Relaxed structures: MnPt

In MnPt, every Mn atom was replaced by Cr, Zn or Cd. Each began in the structure of MnPt, and the atoms and the lattice relaxed within its symmetry.

MnPt (P4/mmm), spin-polarized, relaxed in LDA (GPAW):
{"group": "P4/mmm", "cell": {"a": 2.685, "c": 3.689}, "sites": [["Mn", "1a", 0, 0, 0], ["Pt", "1d", 0.5, 0.5, 0.5]]}

MnPt (P4/mmm), spin-polarized, relaxed in MS-PBEl (VASP):
{"group": "P4/mmm", "cell": {"a": 2.789, "c": 3.705}, "sites": [["Mn", "1a", 0, 0, 0], ["Pt", "1d", 0.5, 0.5, 0.5]]}

MnPt (P4/mmm), spin-polarized, relaxed in HSE12 (our DFT code):
{"group": "P4/mmm", "cell": {"a": 2.903, "c": 3.64}, "sites": [["Mn", "1a", 0, 0, 0], ["Pt", "1d", 0.5, 0.5, 0.5]]}

CrPt (P4/mmm), spin-polarized, relaxed in r2SCAN (our DFT code):
{"group": "P4/mmm", "cell": {"a": 2.741, "c": 3.813}, "sites": [["Cr", "1a", 0, 0, 0], ["Pt", "1d", 0.5, 0.5, 0.5]]}

CrPt (P4/mmm), spin-polarized, relaxed in LDA (GPAW):
{"group": "P4/mmm", "cell": {"a": 2.62, "c": 3.786}, "sites": [["Cr", "1a", 0, 0, 0], ["Pt", "1d", 0.5, 0.5, 0.5]]}

CrPt (P4/mmm), spin-polarized, relaxed in MS-PBEl (VASP):
{"group": "P4/mmm", "cell": {"a": 2.688, "c": 3.816}, "sites": [["Cr", "1a", 0, 0, 0], ["Pt", "1d", 0.5, 0.5, 0.5]]}

CrPt (P4/mmm), spin-polarized, relaxed in HSE06 (our DFT code):
{"group": "P4/mmm", "cell": {"a": 2.796, "c": 3.813}, "sites": [["Cr", "1a", 0, 0, 0], ["Pt", "1d", 0.5, 0.5, 0.5]]}

CrPt (P4/mmm), spin-polarized, relaxed in HSE12 (our DFT code):
{"group": "P4/mmm", "cell": {"a": 2.808, "c": 3.803}, "sites": [["Cr", "1a", 0, 0, 0], ["Pt", "1d", 0.5, 0.5, 0.5]]}

ZnPt (P4/mmm), relaxed in r2SCAN (our DFT code):
{"group": "P4/mmm", "cell": {"a": 2.848, "c": 3.488}, "sites": [["Pt", "1d", 0.5, 0.5, 0.5], ["Zn", "1a", 0, 0, 0]]}

ZnPt (P4/mmm), relaxed in MS-PBEl (VASP):
{"group": "P4/mmm", "cell": {"a": 2.823, "c": 3.52}, "sites": [["Pt", "1d", 0.5, 0.5, 0.5], ["Zn", "1a", 0, 0, 0]]}

ZnPt (P4/mmm), relaxed in HSE06 (our DFT code):
{"group": "P4/mmm", "cell": {"a": 2.861, "c": 3.488}, "sites": [["Pt", "1d", 0.5, 0.5, 0.5], ["Zn", "1a", 0, 0, 0]]}

ZnPt (P4/mmm), relaxed in HSE12 (our DFT code):
{"group": "P4/mmm", "cell": {"a": 2.861, "c": 3.478}, "sites": [["Pt", "1d", 0.5, 0.5, 0.5], ["Zn", "1a", 0, 0, 0]]}

CdPt (P4/mmm), relaxed in MS-PBEl (VASP):
{"group": "P4/mmm", "cell": {"a": 2.943, "c": 3.899}, "sites": [["Cd", "1a", 0, 0, 0], ["Pt", "1d", 0.5, 0.5, 0.5]]}

CdPt (P4/mmm), relaxed in HSE12 (our DFT code):
{"group": "P4/mmm", "cell": {"a": 2.995, "c": 3.794}, "sites": [["Cd", "1a", 0, 0, 0], ["Pt", "1d", 0.5, 0.5, 0.5]]}

ZnPt (P4/mmm), held on the lattice of MnPt, relaxed in r2SCAN (our DFT code):
{"group": "P4/mmm", "cell": {"a": 2.84, "c": 3.661}, "sites": [["Pt", "1d", 0.5, 0.5, 0.5], ["Zn", "1a", 0, 0, 0]]}

ZnPt (P4/mmm), held on the lattice of MnPt, relaxed in PBEsol (our DFT code):
{"group": "P4/mmm", "cell": {"a": 2.742, "c": 3.698}, "sites": [["Pt", "1d", 0.5, 0.5, 0.5], ["Zn", "1a", 0, 0, 0]]}

ZnPt (P4/mmm), held on the lattice of MnPt, relaxed in LDA (GPAW):
{"group": "P4/mmm", "cell": {"a": 2.685, "c": 3.689}, "sites": [["Pt", "1d", 0.5, 0.5, 0.5], ["Zn", "1a", 0, 0, 0]]}

ZnPt (P4/mmm), held on the lattice of MnPt, relaxed in MS-PBEl (VASP):
{"group": "P4/mmm", "cell": {"a": 2.789, "c": 3.705}, "sites": [["Pt", "1d", 0.5, 0.5, 0.5], ["Zn", "1a", 0, 0, 0]]}

ZnPt (P4/mmm), held on the lattice of MnPt, relaxed in HSE06 (our DFT code):
{"group": "P4/mmm", "cell": {"a": 2.89, "c": 3.653}, "sites": [["Pt", "1d", 0.5, 0.5, 0.5], ["Zn", "1a", 0, 0, 0]]}

ZnPt (P4/mmm), held on the lattice of MnPt, relaxed in HSE12 (our DFT code):
{"group": "P4/mmm", "cell": {"a": 2.903, "c": 3.645}, "sites": [["Pt", "1d", 0.5, 0.5, 0.5], ["Zn", "1a", 0, 0, 0]]}
